Relaxed structures: LiNbO3

In LiNbO3, every Nb atom was replaced by Ta or Bi. Each began in the structure of LiNbO3, and the atoms and the lattice relaxed within its symmetry.

LiBiO3 (R-3), held on the lattice of LiNbO3, relaxed in PBE (VASP):
{"group": "R-3", "cell": {"a": 5.242, "c": 14.426}, "sites": [["Bi", "6c", 0, 0, 0.1472], ["Li", "6c", 0, 0, 0.3579], ["O", "18f", 0.0025, 0.6997, 0.2503]]}
